TaWPd6 (Cmmm)

This crystal was modelled from TaPd3 (I4/mmm) by replacing 50% of the Ta by W in an ordered pattern.

r2SCAN: meta-GGA DFT (our DFT code), gave the structure
HSE06: hybrid DFT (our DFT code), relaxed for itself
PBEsol: plane-wave DFT (our DFT code), relaxed for itself
PET-OMat-S: machine-learned potential, relaxed for itself

Computing times, on virtual CPUs of a shared AMD EPYC server
Method | k-points | One run
r2SCAN (our DFT code) | 9×9×7 | 77 s on 1 CPU
r2SCAN (VASP) | 9×9×7 | not given
PBEsol (our DFT code) | 9×9×7 | 49 s on 1 CPU
MS2 (VASP) | 9×9×7 | not given
HSE06 (our DFT code) | 7×7×6 | 42 s on 6 CPUs
PET-OMat-S | n/a | under 1 s on 1 CPU
PBEsol+DMFT (w2dynamics) | 8×8×6 | not given
One run is the wall time to compute the 8-atom cell from scratch, at fixed geometry with those k-points, plus any analysis of its bands, orbitals and charges, which differs between methods. DMFT's k-points and times are for primitive cells, which can have fewer atoms, and one run covers its bands and all the iterations of its loop.

HSE06 tends to make a metal's bands too wide and its moments too large, so a GGA is often nearer to measurement. The density of states is a broadened average over interpolated bands, and can be 20% or more from the value at the Fermi level itself.

The crystal is orthorhombic, Cmmm (No. 65), with a = 5.474 Å, b = 7.990 Å, c = 5.475 Å. Its sites are Pd 2b (0, 1/2, 0), 2d (0, 0, 1/2), 8m (1/4, 1/4, 0.248); W 2a (0, 0, 0); Ta 2c (0, 1/2, 1/2).

Formation energy (eV/atom): r2SCAN gives −0.250, HSE06 gives −0.346, PBEsol gives −0.304, PET-OMat-S gives −0.261
Volume per atom (Å³): r2SCAN gives 14.97, HSE06 gives 14.86, PBEsol gives 14.72, PET-OMat-S gives 15.33
Bulk modulus (GPa): HSE06 gives 244, PBEsol gives 251, PET-OMat-S gives 209
Density of states within 0.4 eV of E_F (states/eV per atom): r2SCAN gives 0.47, HSE06 gives 0.36, PBEsol gives 0.50
Shear modulus (GPa): HSE06 gives 98, PBEsol gives 106, PET-OMat-S gives 80
Debye temperature from elasticity (K): HSE06 gives 358, PBEsol gives 372, PET-OMat-S gives 325

It has no band gap in r2SCAN, and the states at the Fermi level are mainly W d and Pd d. It has none in HSE06 either. Dynamical mean-field theory (PBEsol+DMFT in w2dynamics; U = 5.1 eV and J = 0.7 eV on Pd d) describes the paramagnet at 600 K. Such results depend on U and J. The paramagnet is a Fermi liquid. It has a mass enhancement of 1.0 and no large unscreened d moment.

At 0 K, r2SCAN finds no imaginary vibration at the zone centre. Its r2SCAN energy of mixing from TaPd3 and WPd3 in the I4/mmm structure is −6 meV/atom.